Computed properties of Nb5MnRh4 (P4/mmm)

Nb5MnRh4 was built from Ti5MnRh4 (P4/mmm) by replacing Ti by Nb.

r2SCAN: meta-GGA DFT (our DFT code), gave the structure
HSE06: hybrid DFT (our DFT code), relaxed for itself
PBEsol: plane-wave DFT (our DFT code), relaxed for itself
PET-OMat-S: machine-learned potential, relaxed for itself

Computing times, on virtual CPUs of a shared AMD EPYC server
Method | k-points | One run
r2SCAN (our DFT code) | 10×10×2 | 48 s on 1 CPU
r2SCAN (GPAW) | 10×10×2 | not given
PBEsol (our DFT code) | 10×10×2 | 29 s on 1 CPU
r2SCAN+rVV10 (our DFT code) | 10×10×2 | 33 s on 1 CPU
HSE06 (our DFT code) | 10×10×2 | 42 s on 6 CPUs
PET-OMat-S | n/a | 1.9 s on 1 CPU
One run is the wall time to compute the 10-atom cell from scratch, at fixed geometry with those k-points, plus any analysis of its bands, orbitals and charges, which differs between methods.

The properties listed below are for a state with no moment on Mn. The formation energy's elemental references include antiferromagnetic fcc Mn. HSE06 tends to make a metal's bands too wide and its moments too large, so a GGA is often nearer to measurement. The density of states is a broadened average over interpolated bands, and can be 20% or more from the value at the Fermi level itself.

The crystal is tetragonal (P4/mmm). Its primitive cell in POSCAR format:
Nb5MnRh4
1.0
2.8999 0 0
0 2.8999 0
0 0 18.321
Nb Mn Rh
5 1 4
Direct
0 0 0
0 0 0.2068
0 0 0.7932
0 0 0.4134
0 0 0.5866
0.5 0.5 0.5
0.5 0.5 0.1033
0.5 0.5 0.8967
0.5 0.5 0.312
0.5 0.5 0.688

Formation energy (eV/atom): r2SCAN gives −0.321, HSE06 gives −0.288, PBEsol gives −0.335, PET-OMat-S gives −0.307
Volume per atom (Å³): r2SCAN gives 15.41, HSE06 gives 15.23, PBEsol gives 15.10, PET-OMat-S gives 15.76
Density of states at E_F (states/eV per atom): r2SCAN gives 0.75, HSE06 gives 0.54, PBEsol gives 0.83
Highest phonon at Γ (cm⁻¹): PBEsol gives 243, PET-OMat-S gives 221

It has no band gap in r2SCAN, and the states at the Fermi level are mainly Nb d and Rh d. It has none in HSE06 either.

At 0 K, PBEsol finds it unstable against strain.